Relaxed structures: Pb2SSe

In Pb2SSe at 2 GPa, every Pb atom was replaced by Cd or Sn. Each began in the structure of Pb2SSe, and the atoms and the lattice relaxed at 2 GPa within its symmetry.

Pb2SSe (R-3m), at 2 GPa, relaxed in LDA (CP2K):
{"group": "R-3m", "cell": {"a": 4.136, "c": 20.24}, "sites": [["Pb", "6c", 0, 0, 0.2468], ["S", "3b", 0, 0, 0.5], ["Se", "3a", 0, 0, 0]]}

Cd2SSe (R-3m), at 2 GPa, relaxed in PBE (Quantum ESPRESSO):
{"group": "R-3m", "cell": {"a": 3.931, "c": 19.299}, "sites": [["Cd", "6c", 0, 0, 0.2468], ["S", "3b", 0, 0, 0.5], ["Se", "3a", 0, 0, 0]]}

Cd2SSe (R-3m), at 2 GPa, relaxed in LDA (CP2K):
{"group": "R-3m", "cell": {"a": 3.85, "c": 18.889}, "sites": [["Cd", "6c", 0, 0, 0.2469], ["S", "3b", 0, 0, 0.5], ["Se", "3a", 0, 0, 0]]}

Sn2SSe (R-3m), at 2 GPa, relaxed in LDA (CP2K):
{"group": "R-3m", "cell": {"a": 4.062, "c": 19.844}, "sites": [["S", "3b", 0, 0, 0.5], ["Se", "3a", 0, 0, 0], ["Sn", "6c", 0, 0, 0.2466]]}
